Magnetic moments of NdCo2Si3 (I4/mmm)

The starting structure is that of ScNi2Si3 (I4/mmm), with Sc replaced by Nd, and Ni replaced by Co.

VASP relaxed the atoms and the lattice in PBE, with PBE PAW potentials (Si, Co, Nd_3), a 520 eV cutoff, Gaussian smearing of 0.1 eV and 7×7×7 k-points along the computed cell's own vectors. The spins are collinear and spin–orbit coupling is left out, so no moment has an orbital part. An atom's moment is the part within a sphere round it, so the atoms' moments needn't add up to the cell's.

Computing times, on virtual CPUs of a shared server
Method | k-points | Work | Runs | Total CPU time
PBE (VASP) | 7×7×7 | 1 cell of 12 atoms, relaxed | 5 | 1.8 h
A total includes any relaxation, mostly from another method's geometry, and further runs for band edges, spin states, other properties or references, whose cells and meshes can differ.

The 4f electrons of Nd are frozen in the core, as in Nd³⁺, so no computed moment includes theirs. By Hund's rules the free ion has 3.27 μB, from spin and orbit together, and a crystal's field can lower that. The PBE formation energy is against the pure elements, each relaxed by the same method, and has no fitted corrections. In a test on known compounds, such values lay typically 0.05 eV per atom from measured enthalpies, and over 0.18 in one case of ten. It doesn't show whether the crystal is stable against other compounds.

Net spin moment of the 12-atom cell, without the 4f electrons of Nd: PBE gives 0.00 μB
Formation energy: PBE gives −0.570 eV/atom
Volume: PBE gives 15.77 Å³ per atom

In PBE the state given has no atom with a moment of 0.1 μB or more, and no gap or one of under 0.1 eV. Its spins started with sizes of 2.5 μB on Co. The crystal was first relaxed from a start with parallel spins, and two other patterns of signs were then tried at that geometry. Both ended with much the same moments as the first. An order that wasn't tried may lie lower. The relaxation kept the symmetry of the atoms and their starting spins. Any distortions of under 0.02 Å were then averaged out.

The crystal is tetragonal, I4/mmm (No. 139), with a = 3.976 Å, c = 23.946 Å. These and the sites are of the conventional cell, and the computed one has 12 atoms.

Element | Site | Position | Spin moment in PBE, without the 4f electrons of Nd (μB)
Si | 8g | 0, 1/2, 0.0495 | 0.00
Si | 4e | 0, 0, 0.3013 | 0.00
Co | 4d | 0, 1/2, 1/4 | 0.00
Co | 4e | 0, 0, 0.4033 | 0.00
Nd | 4e | 0, 0, 0.1499 | 0.00